Relaxed structures: Ga6P2As3Sb

Shear strain was applied to Ga6P2As3Sb between [100] and [010]. The strain is the decrease of the right angle between them, in hundredths of a radian. Indices refer to the conventional cell of the ordered crystal (Cm). Only the atoms relaxed in the strained cells.

Ga6P2As3Sb (Cm), relaxed in r2SCAN (VASP):
{"group": "Cm", "cell": {"a": 14.889, "b": 3.998, "c": 9.566, "beta": 105.93}, "sites": [["As", "2a", 0.0129, 0.5, 0.155], ["As", "2a", 0.3498, 0.5, 0.8138], ["As", "2a", 0.4038, 0.5, 0.4363], ["Ga", "2a", 0.0576, 0, 0.6157], ["Ga", "2a", 0.1066, 0, 0.2378], ["Ga", "2a", 0.2191, 0.5, 0.925], ["Ga", "2a", 0.2735, 0.5, 0.5511], ["Ga", "2a", 0.394, 0, 0.2854], ["Ga", "2a", 0.4494, 0, 0.8845], ["P", "2a", 0.0694, 0.5, 0.7583], ["P", "2a", 0.179, 0, 0.4924], ["Sb", "2a", 0.2329, 0, 0.0967]]}

Ga6P2As3Sb (Cm), relaxed in PBEsol (VASP):
{"group": "Cm", "cell": {"a": 14.851, "b": 3.99, "c": 9.544, "beta": 105.92}, "sites": [["As", "2a", 0.0131, 0.5, 0.1548], ["As", "2a", 0.3501, 0.5, 0.8138], ["As", "2a", 0.4037, 0.5, 0.4359], ["Ga", "2a", 0.0574, 0, 0.616], ["Ga", "2a", 0.1067, 0, 0.2389], ["Ga", "2a", 0.219, 0.5, 0.9245], ["Ga", "2a", 0.2733, 0.5, 0.551], ["Ga", "2a", 0.3938, 0, 0.2848], ["Ga", "2a", 0.4499, 0, 0.8845], ["P", "2a", 0.0694, 0.5, 0.758], ["P", "2a", 0.1791, 0, 0.4932], ["Sb", "2a", 0.2324, 0, 0.0965]]}

Ga6P2As3Sb (Cm), +2.25% shear strain between [100] and [010], relaxed in r2SCAN (VASP):
12
Lattice="-0.045 -3.9984 0 7.4671 2.0829 -0.0004 -2.6252 -0.0295 9.1991" pbc="T T T"
Sb 3.213 0.027 0.89
As -0.238 -1.987 1.426
Ga 0.962 0.007 2.187
Ga 5.116 0.056 2.625
As 4.845 -1.943 4.013
P 1.372 0.024 4.529
Ga 2.602 -1.975 5.07
Ga -0.759 -0.01 5.664
P -0.978 -2.01 6.976
As 3.05 -1.952 7.485
Ga 4.371 0.047 8.136
Ga 0.813 -2.003 8.509

Ga6P2As3Sb (Cm), +2.25% shear strain between [100] and [010], relaxed in PBEsol (VASP):
12
Lattice="-0.0449 -3.9904 0 7.448 2.0787 -0.0001 -2.6181 -0.0295 9.1781" pbc="T T T"
Sb 3.2 0.03 0.886
As -0.233 -1.985 1.421
Ga 0.96 0.005 2.192
Ga 5.103 0.057 2.614
As 4.831 -1.938 4.001
P 1.368 0.024 4.526
Ga 2.594 -1.972 5.057
Ga -0.759 -0.011 5.653
P -0.976 -2.007 6.957
As 3.046 -1.948 7.469
Ga 4.366 0.046 8.118
Ga 0.81 -1.996 8.486

Ga6P2As3Sb (Cm), +4.5% shear strain between [100] and [010], relaxed in r2SCAN (VASP):
12
Lattice="-0.09 -3.9984 0 7.4896 2.1666 -0.0004 -2.6252 -0.059 9.1991" pbc="T T T"
Sb 3.214 0.054 0.891
As -0.262 -1.975 1.424
Ga 0.962 0.014 2.187
Ga 5.117 0.111 2.625
As 4.824 -1.888 4.014
P 1.37 0.051 4.528
Ga 2.58 -1.948 5.069
Ga -0.759 -0.021 5.665
P -1.001 -2.023 6.977
As 3.026 -1.906 7.484
Ga 4.371 0.094 8.136
Ga 0.79 -2.007 8.509

Ga6P2As3Sb (Cm), +4.5% shear strain between [100] and [010], relaxed in PBEsol (VASP):
12
Lattice="-0.0898 -3.9904 0 7.4705 2.1623 -0.0001 -2.6181 -0.0589 9.1781" pbc="T T T"
Sb 3.2 0.056 0.888
As -0.257 -1.971 1.419
Ga 0.959 0.012 2.192
Ga 5.103 0.114 2.615
As 4.81 -1.88 4.002
P 1.366 0.051 4.525
Ga 2.571 -1.946 5.057
Ga -0.759 -0.024 5.654
P -0.997 -2.021 6.958
As 3.022 -1.902 7.468
Ga 4.366 0.091 8.118
Ga 0.788 -2.002 8.486

Ga6P2As3Sb (Cm), +6.75% shear strain between [100] and [010], relaxed in r2SCAN (VASP):
12
Lattice="-0.135 -3.9984 0 7.5121 2.2503 -0.0005 -2.6252 -0.0885 9.1991" pbc="T T T"
Sb 3.217 0.083 0.894
As -0.285 -1.963 1.421
Ga 0.963 0.02 2.185
Ga 5.12 0.169 2.627
As 4.802 -1.829 4.017
P 1.367 0.077 4.525
Ga 2.557 -1.921 5.068
Ga -0.759 -0.035 5.667
P -1.023 -2.038 6.98
As 2.999 -1.861 7.481
Ga 4.37 0.138 8.135
Ga 0.767 -2.008 8.511

Ga6P2As3Sb (Cm), +6.75% shear strain between [100] and [010], relaxed in PBEsol (VASP):
12
Lattice="-0.1347 -3.9904 0 7.4929 2.2458 -0.0001 -2.6181 -0.0884 9.1781" pbc="T T T"
Sb 3.201 0.083 0.891
As -0.282 -1.957 1.416
Ga 0.957 0.019 2.191
Ga 5.104 0.17 2.617
As 4.79 -1.824 4.005
P 1.364 0.077 4.521
Ga 2.548 -1.921 5.055
Ga -0.757 -0.037 5.656
P -1.018 -2.034 6.961
As 2.997 -1.854 7.465
Ga 4.366 0.138 8.117
Ga 0.767 -2.006 8.488
